Relaxed structures: Zr5Al2C3

Biaxial strain was applied to Zr5Al2C3 in the (11-20) plane. Positive strain is tensile. Indices refer to the conventional cell of the ordered crystal (R-3m). The atoms and the rest of the lattice relaxed, so that the only stress is the imposed one.

Zr5Al2C3 (R-3m), -1.6% biaxial strain in the (11-20) plane, relaxed in PBEsol:
{"group": "C2/m", "cell": {"a": 5.626, "b": 3.329, "c": 16.974, "beta": 96.35}, "sites": [["Al", "4i", 0.1029, 0.5, 0.7895], ["C", "2a", 0, 0, 0], ["C", "4i", 0.1389, 0, 0.4176], ["Zr", "2d", 0, 0.5, 0.5], ["Zr", "4i", 0.1906, 0.5, 0.074], ["Zr", "4i", 0.2191, 0, 0.6519]]}

Zr5Al2C3 (R-3m), -0.8% biaxial strain in the (11-20) plane, relaxed in PBEsol:
{"group": "C2/m", "cell": {"a": 5.672, "b": 3.315, "c": 17.112, "beta": 96.35}, "sites": [["Al", "4i", 0.0994, 0.5, 0.7893], ["C", "2a", 0, 0, 0], ["C", "4i", 0.1392, 0, 0.4179], ["Zr", "2d", 0, 0.5, 0.5], ["Zr", "4i", 0.1908, 0.5, 0.0736], ["Zr", "4i", 0.2179, 0, 0.6511]]}

Zr5Al2C3 (R-3m), +0.8% biaxial strain in the (11-20) plane, relaxed in PBEsol:
{"group": "P-1", "cell": {"a": 3.288, "b": 3.318, "c": 17.386, "alpha": 90.06, "beta": 95.42, "gamma": 119.71}, "sites": [["Al", "2i", 0.1953, 0.6015, 0.7891], ["C", "1a", 0, 0, 0], ["C", "2i", 0.279, 0.1394, 0.4186], ["Zr", "1g", 0, 0.5, 0.5], ["Zr", "2i", 0.3815, 0.6904, 0.0727], ["Zr", "2i", 0.4335, 0.2177, 0.6496]]}

Zr5Al2C3 (R-3m), +1.6% biaxial strain in the (11-20) plane, relaxed in PBEsol:
{"group": "P-1", "cell": {"a": 3.277, "b": 3.335, "c": 17.522, "alpha": 84.61, "beta": 84.64, "gamma": 60.57}, "sites": [["Al", "2i", 0.4084, 0.3942, 0.7889], ["C", "1a", 0, 0, 0], ["C", "2i", 0.1397, 0.1396, 0.5811], ["Zr", "1h", 0.5, 0.5, 0.5], ["Zr", "2i", 0.215, 0.2184, 0.3512], ["Zr", "2i", 0.3089, 0.31, 0.0722]]}

Zr5Al2C3 (R-3m), +1.6% biaxial strain in the (11-20) plane, other dimensions held, relaxed in PBEsol:
{"group": "P-1", "cell": {"a": 3.301, "b": 3.341, "c": 17.523, "alpha": 90.09, "beta": 95.4, "gamma": 119.61}, "sites": [["Al", "2i", 0.1958, 0.6027, 0.7889], ["C", "1a", 0, 0, 0], ["C", "2i", 0.2793, 0.1397, 0.4189], ["Zr", "1g", 0, 0.5, 0.5], ["Zr", "2i", 0.3811, 0.6902, 0.0721], ["Zr", "2i", 0.433, 0.2176, 0.6486]]}
